Relaxed structures: RbO3Cl

In RbO3Cl, every Cl atom was replaced by F or I. Each began in the structure of RbO3Cl, and the atoms and the lattice relaxed within its symmetry.

RbO3Cl (R3m), relaxed in PBEsol (VASP):
{"group": "R3m", "cell": {"a": 6.009, "c": 8.283}, "sites": [["Cl", "3a", 0, 0, 0.489], ["O", "9b", 0.1998, 0.3997, 0.2249], ["Rb", "3a", 0, 0, 0.9604]]}

RbO3Cl (R3m), relaxed in PBE+D3(BJ) (Quantum ESPRESSO):
{"group": "R3m", "cell": {"a": 6.082, "c": 8.388}, "sites": [["Cl", "3a", 0, 0, 0.4894], ["O", "9b", 0.2003, 0.4005, 0.2244], ["Rb", "3a", 0, 0, 0.9614]]}

RbO3F (R3m), unstable to distortion according to a learned potential, relaxed in PBEsol (VASP):
{"group": "R3m", "cell": {"a": 5.463, "c": 11.212}, "sites": [["F", "3a", 0, 0, 0.5598], ["O", "9b", 0.0906, 0.1812, 0.2584], ["Rb", "3a", 0, 0, 0.7891]]}

RbO3F (R3m), unstable to distortion according to a learned potential, relaxed in PBE+D3(BJ) (Quantum ESPRESSO):
{"group": "R3m", "cell": {"a": 5.575, "c": 11.245}, "sites": [["F", "3a", 0, 0, 0.5594], ["O", "9b", 0.0891, 0.1782, 0.2582], ["Rb", "3a", 0, 0, 0.7901]]}

RbO3F (R3m), unstable to distortion according to a learned potential, relaxed in WC (SIESTA):
{"group": "R3m", "cell": {"a": 5.404, "c": 11.505}, "sites": [["F", "3a", 0, 0, 0.5616], ["O", "9b", 0.0926, 0.1852, 0.2587], ["Rb", "3a", 0, 0, 0.7864]]}

RbO3I (R3m), relaxed in PBEsol (VASP):
{"group": "R3m", "cell": {"a": 6.3, "c": 7.794}, "sites": [["I", "3a", 0, 0, 0.4596], ["O", "9b", 0.1856, 0.3713, 0.239], ["Rb", "3a", 0, 0, 0.9474]]}

RbO3I (R3m), relaxed in PBE+D3(BJ) (Quantum ESPRESSO):
{"group": "R3m", "cell": {"a": 6.374, "c": 7.966}, "sites": [["I", "3a", 0, 0, 0.462], ["O", "9b", 0.186, 0.3719, 0.2373], ["Rb", "3a", 0, 0, 0.9501]]}

RbO3I (R3m), relaxed in WC (SIESTA):
{"group": "R3m", "cell": {"a": 6.277, "c": 7.871}, "sites": [["I", "3a", 0, 0, 0.46], ["O", "9b", 0.1788, 0.3577, 0.2395], ["Rb", "3a", 0, 0, 0.9455]]}
